Relaxed structures: Ga2PAs

Superlattices of Ga2PAs and Ga2SbAs were built with (11-20) interfaces. Each has n planes of P and then n of Sb, and n was varied. Indices refer to the conventional cell of the ordered crystal (R3m). On the cubic axes of the simpler crystal in which P and As aren't told apart, (11-20) is of the type {110}. Each stands free: its atoms and lattice relaxed, so the two kinds of layer share one in-plane lattice. The two pure crystals are given unstrained, in the same structure.

Ga4SbPAs2 (Pm), 1 + 1 superlattice, relaxed in PBEsol (VASP):
{"group": "Pm", "cell": {"a": 7.008, "b": 4.044, "c": 7.016, "beta": 109.46}, "sites": [["As", "1a", 0.3743, 0, 0.1255], ["As", "1b", 0.3752, 0.5, 0.6258], ["Ga", "1a", 0.4866, 0, 0.4949], ["Ga", "1a", 0.9999, 0, 0.0177], ["Ga", "1b", 0.0067, 0.5, 0.4815], ["Ga", "1b", 0.5066, 0.5, 0.0044], ["P", "1b", 0.8752, 0.5, 0.1246], ["Sb", "1a", 0.8756, 0, 0.6256]]}
